Relaxed structures: Y6ScAlN8

The amount of C in Y6ScAlN8 was varied, by putting it in place of one N atom (site 3 of 4) in cells of 32 and 16 atoms. In each cell the atoms and the lattice relaxed.

Y6ScAlN8 (C2/m), relaxed in r2SCAN (VASP):
{"group": "C2/m", "cell": {"a": 22.007, "b": 3.364, "c": 5.857, "beta": 95.4}, "sites": [["Al", "2d", 0, 0.5, 0.5], ["N", "4i", 0.0534, 0, 0.6745], ["N", "4i", 0.0561, 0.5, 0.1861], ["N", "4i", 0.1844, 0, 0.0582], ["N", "4i", 0.185, 0.5, 0.5619], ["Sc", "2a", 0, 0, 0], ["Y", "4i", 0.119, 0, 0.3725], ["Y", "4i", 0.1195, 0.5, 0.8689], ["Y", "4i", 0.2498, 0.5, 0.2498]]}

C substituting for N (site 3 of 4) in Y6ScAlN8 (C2/m), 6.25% C, spin-polarized, relaxed in PBEsol (VASP):
32
Lattice="-6.6777 -0.0006 -0.0004 -3.3391 0.6177 -5.861 1.6685 -10.9362 0.1244" pbc="T T T"
N -8.345 -6.292 -5.496
N -5.012 -6.283 -5.49
Y -8.335 -2.06 -5.016
Y -5.022 -2.061 -5.017
N -6.656 -9.079 -4.841
N -3.362 -9.074 -4.842
Y -6.68 -5.026 -4.343
Y -3.338 -5.01 -4.345
N -6.678 -0.777 -3.852
C -3.342 -0.641 -3.837
Y -1.671 -7.999 -3.636
Y -5.008 -7.948 -3.647
N -5.005 -3.703 -3.239
N -1.674 -3.7 -3.24
Al -5.104 0.136 -2.727
Al -1.578 0.141 -2.724
N -6.682 -6.6 -2.541
N -3.335 -6.608 -2.538
Y -6.679 -2.461 -2.102
Y -3.34 -2.429 -2.091
N -5.01 -9.595 -1.835
N -1.665 -9.595 -1.815
Y -5.009 -5.324 -1.41
Y -1.67 -5.33 -1.411
N -5.028 -1.114 -1.05
N -1.652 -1.115 -1.049
Y -3.343 -8.215 -0.727
Y 0.005 -8.215 -0.725
N -3.341 -3.969 -0.282
N 0.001 -3.989 -0.281
Sc -5.008 -10.904 0.099
Sc -1.671 -10.887 0.12

C substituting for N (site 3 of 4) in Y6ScAlN8 (C2/m), 12.5% C, spin-polarized, relaxed in PBEsol (VASP):
16
Lattice="-3.3366 0 0 0 -0.6517 5.904 1.6683 10.9718 -0.1842" pbc="T T T"
N 0 4.052 0.201
Y 0 8.28 0.699
N -1.668 1.292 0.84
Y -1.668 5.313 1.373
C -1.668 9.633 1.845
Y 0 2.352 2.07
N 0 6.615 2.487
Al 0 10.451 3.071
N -1.668 3.709 3.179
Y -1.668 7.856 3.653
N 0 0.682 3.902
Y 0 4.981 4.327
N 0 9.207 4.689
Y -1.668 2.099 5.015
N -1.668 6.316 5.455
Sc 0 -0.604 5.903

C substituting for N (site 3 of 4) in Y6ScAlN8 (C2/m), 12.5% C, spin-polarized, relaxed in r2SCAN (VASP):
16
Lattice="-3.3712 0 0 0 -0.6676 5.9521 1.6856 11.0346 -0.2084" pbc="T T T"
N 0 4.079 0.186
Y 0 8.335 0.691
N -1.686 1.305 0.834
Y -1.686 5.341 1.369
C -1.686 9.704 1.873
Y 0 2.349 2.08
N 0 6.65 2.491
Al 0 10.464 3.076
N -1.686 3.728 3.199
Y -1.686 7.89 3.669
N 0 0.667 3.924
Y 0 4.998 4.349
N 0 9.249 4.701
Y -1.686 2.098 5.046
N -1.686 6.359 5.497
Sc 0 -0.615 5.942
